Relaxed structures: PtNiGeSi

Films of PtNiGeSi with (100) faces were cut to different thicknesses. Each has the bulk's composition, and bare surfaces. The in-plane lattice was held at the bulk's, and all atoms relaxed.

The (100) surface of PtNiGeSi (Pmn21), 3.6 Å film, relaxed in PBEsol:
8
Lattice="5.4252 0 0 0 5.8584 0 0 0 14.7753" pbc="T T F"
Ge 2.712 5.858 5.911
Si 0 2.93 6.21
Ni 1.356 1.465 7.387
Pt 4.044 1.465 7.387
Pt 1.381 4.394 7.388
Ni 4.069 4.394 7.388
Si 0 0.001 8.565
Ge 2.713 2.929 8.865

The (100) surface of PtNiGeSi (Pmn21), 7.1 Å film, relaxed in PBEsol:
16
Lattice="5.4252 0 0 0 5.8584 0 0 0 18.3259" pbc="T T F"
Ge 3.167 5.356 6.433
Pt 4.032 1.826 6.625
Si 0.449 3.238 6.579
Ni 1.326 1.171 6.791
Pt 1.318 4.764 8.166
Si 5.051 0.528 8.283
Ni 4.137 4.097 8.286
Ge 2.394 2.454 8.371
Ni 1.288 1.167 10.039
Si 0.374 3.457 10.043
Ge 3.031 5.383 9.955
Pt 4.108 1.835 10.16
Ni 4.099 4.101 11.535
Si 4.977 0.308 11.747
Pt 1.393 4.756 11.701
Ge 2.258 2.426 11.893
